Relaxed structures: CrO3

The amount of P in strained CrO3 was varied, by putting it in place of one O atom (site 3 of 3) in cells of 32 and 8 atoms. In each cell the atoms and the lattice normal to the strained plane relaxed.

CrO3 (Ama2), under -1.2% of biaxial strain in the (001) plane, relaxed in rVV10:
{"group": "Ama2", "cell": {"a": 5.68, "b": 8.377, "c": 4.763}, "sites": [["Cr", "4b", 0.25, 0.3947, 0.0055], ["O", "4a", 0, 0, 0.6227], ["O", "4b", 0.25, 0.2207, 0.139], ["O", "4b", 0.25, 0.3789, 0.6741]]}

P substituting for O (site 3 of 3) in CrO3 (Ama2), under -1.2% of biaxial strain in the (001) plane, 16.7% P, spin-polarized, relaxed in rVV10:
8
Lattice="0 0 3.8946 0 4.1887 -1.9473 -5.6798 0 0" pbc="T T T"
O -1.564 1.132 0.226
Cr -4.451 2.941 0.208
O -3.899 1.192 0.273
O 0 0 2.167
Cr -1.228 1.248 2.155
O -1.78 2.997 2.22
O -4.116 3.057 2.173
P -2.84 0 3.75
